Relaxed structures: WMoS2Te2

In WMoS2Te2, every Mo atom was replaced by Ti, V or Zr. Each began in the structure of WMoS2Te2, and the atoms and the lattice relaxed within its symmetry.

WZrS2Te2 (P-6m2), relaxed in PBE+D3(BJ) (VASP):
{"group": "P-6m2", "cell": {"a": 3.282, "c": 13.83}, "sites": [["S", "2g", 0, 0, 0.1108], ["Te", "2i", "2/3", "1/3", 0.3372], ["W", "1e", "2/3", "1/3", 0], ["Zr", "1b", 0, 0, 0.5]]}

WZrS2Te2 (P-6m2), held on the lattice of WMoS2Te2, relaxed in PBE+D3(BJ) (VASP):
{"group": "P-6m2", "cell": {"a": 3.308, "c": 12.982}, "sites": [["S", "2g", 0, 0, 0.1164], ["Te", "2i", "2/3", "1/3", 0.3326], ["W", "1e", "2/3", "1/3", 0], ["Zr", "1b", 0, 0, 0.5]]}
